Relaxed structures: TiGeC2

In TiGeC2, one Ge atom in 8 was replaced by Ga or In. All runs used one cell of 32 atoms, in which the atoms and the lattice relaxed.

Ga substituting for Ge in TiGeC2 (P63mc), 1 in 8, relaxed in LDA (GPAW) (doubtful):
{"group": "P3m1", "cell": {"a": 6.479, "c": 10.826}, "sites": [["C", "1a", 0, 0, 0.0051], ["C", "1a", 0, 0, 0.498], ["C", "1b", "1/3", "2/3", 0.7474], ["C", "1c", "2/3", "1/3", 0.2475], ["C", "3d", 0.0001, 0.5001, 0.0041], ["C", "3d", 0.1668, 0.3336, 0.2476], ["C", "3d", 0.3446, 0.1723, 0.7504], ["C", "3d", 0.5003, 0.0007, 0.5028], ["Ga", "1a", 0, 0, 0.6867], ["Ge", "1a", 0, 0, 0.189], ["Ge", "3d", 0.0001, 0.5001, 0.1886], ["Ge", "3d", 0.0007, 0.5003, 0.6863], ["Ti", "1b", "1/3", "2/3", 0.9377], ["Ti", "1c", "2/3", "1/3", 0.4364], ["Ti", "3d", 0.1666, 0.3332, 0.4363], ["Ti", "3d", 0.3331, 0.1665, 0.9372]]}

In substituting for Ge in TiGeC2 (P63mc), 1 in 8, relaxed in LDA (GPAW):
{"group": "P3m1", "cell": {"a": 6.511, "c": 10.87}, "sites": [["C", "1a", 0, 0, 0.0052], ["C", "1a", 0, 0, 0.4856], ["C", "1b", "1/3", "2/3", 0.7478], ["C", "1c", "2/3", "1/3", 0.248], ["C", "3d", 0.0009, 0.5005, 0.005], ["C", "3d", 0.1671, 0.3342, 0.2468], ["C", "3d", 0.3598, 0.1799, 0.7542], ["C", "3d", 0.5005, 0.001, 0.5029], ["Ge", "1a", 0, 0, 0.1889], ["Ge", "3d", 0.0001, 0.5, 0.1887], ["Ge", "3d", 0.0012, 0.5006, 0.6858], ["In", "1a", 0, 0, 0.6848], ["Ti", "1b", "1/3", "2/3", 0.9386], ["Ti", "1c", "2/3", "1/3", 0.437], ["Ti", "3d", 0.168, 0.3361, 0.4343], ["Ti", "3d", 0.3344, 0.1672, 0.9395]]}
